Computed properties of Re2S3Te (P3m1)

Re2S3Te was built from Mo2S3Te (P3m1; itself made from MoS2 by substitution) by replacing Mo by Re.

How was it computed?
Our DFT code relaxed the cell in rVV10, with our DFT code's soft PAW datasets, plane waves to 420 eV, Gaussian smearing of 0.1 eV. That geometry also served for r2SCAN (GPAW) and all-electron LDA (FLEUR).

Computing times, on virtual CPUs of a shared Intel Xeon (Granite Rapids) server
Method | k-points | One run
rVV10 (our DFT code) | 13×13×3 | 2.2 min on 2 CPUs
LDA (FLEUR) | 13×13×3 | not given
r2SCAN (GPAW) | 13×13×3 | not given
One run is the wall time to compute the 6-atom cell from scratch, at fixed geometry with those k-points, plus any analysis of its bands, orbitals and charges, which differs between methods.

A machine-learned potential finds that this structure, once disturbed, distorts and gains at least 63 meV per atom. The density of states is a broadened average over interpolated bands, and can be 20% or more from the value at the Fermi level itself. The formation energy's elemental references include the S8 molecule. Bulk Re2S3Te was computed with parallel spins. At its relaxed geometry under rVV10, the lower of two antiparallel starts ends within 15 meV per magnetic atom, so the true order is left open. The geometry comes from the rVV10 functional, which tends to make lattice constants too large, by up to about 3%.

Where are the atoms?
The crystal is trigonal (P3m1). Its primitive cell in POSCAR format:
Re2S3Te
1.0
1.6565 0 2.8691
1.6565 0 -2.8691
0 12.7305 0
S Re Te
3 2 1
Direct
0 0 0.388
0.6667 0.3333 0.6248
0.6667 0.3333 0.8589
0 0 0.7413
0.6667 0.3333 0.2753
0 0 0.1118

What does the calculation predict?
Property | Method and value
Formation energy (eV/atom) | rVV10 gives −0.190
Spin moment per atom (μB) | rVV10 gives 0.07, r2SCAN gives 0.16, LDA gives 0.00
Volume per atom (Å³) | rVV10 gives 20.17
Density of states at E_F (states/eV per atom) | rVV10 gives 0.77, r2SCAN gives 0.58, LDA gives 0.86

It has no band gap in rVV10, and the states at the Fermi level are mainly Re d.